Sc2IrAgAl4 (Amm2)

Sc2IrAgAl4 was derived from Sc2IrCuAl4 (Amm2) by replacing Cu by Ag.

How was it computed?
r2SCAN: meta-GGA DFT (VASP), gave the structure
MACE-MPA-0: machine-learned potential, relaxed for itself

Computing times, on virtual CPUs of a shared Intel Xeon server
Method | k-points | One run
r2SCAN (VASP) | 6×11×11 | not given
r2SCAN (GPAW) | 6×11×11 | 10 min on 8 CPUs
TM (VASP) | 6×11×11 | not given
MACE-MPA-0 | n/a | under 1 s on 1 CPU
One run is the wall time to compute the 8-atom cell from scratch, at fixed geometry with those k-points, plus any analysis of its bands, orbitals and charges, which differs between methods.

The density of states is a broadened average over interpolated bands, and can be 20% or more from the value at the Fermi level itself. The k-mesh alone can make changes of about 3% in the density of states, so its trend here is hardly resolved.

Where are the atoms?
data_Sc2IrAgAl4
_symmetry_space_group_name_H-M 'Amm2'
_symmetry_Int_Tables_number 38
_cell_length_a 6.804
_cell_length_b 4.196
_cell_length_c 9.822
_cell_angle_alpha 90
_cell_angle_beta 90
_cell_angle_gamma 90
loop_
_atom_site_label
_atom_site_fract_x
_atom_site_fract_y
_atom_site_fract_z
Al1 0.1925 0 0.7117
Al2 0.2953 0 0.4361
Sc1 0 0 0.0009
Sc2 0.5 0 0.1496
Ag1 0.5 0 0.8659
Ir1 0 0 0.2811

What does the calculation predict?
Property | r2SCAN | MACE-MPA-0
Formation energy (eV/atom) | −0.665 | −0.604
Volume per atom (Å³) | 17.53 | 17.60
Bulk modulus (GPa) | n/a | 106
Density of states at E_F (states/eV per atom) | 0.40 | n/a

It has no band gap in r2SCAN.

What is known of its stability?
At 0 K, MACE-MPA-0 finds no imaginary vibration in a supercell of 64 atoms.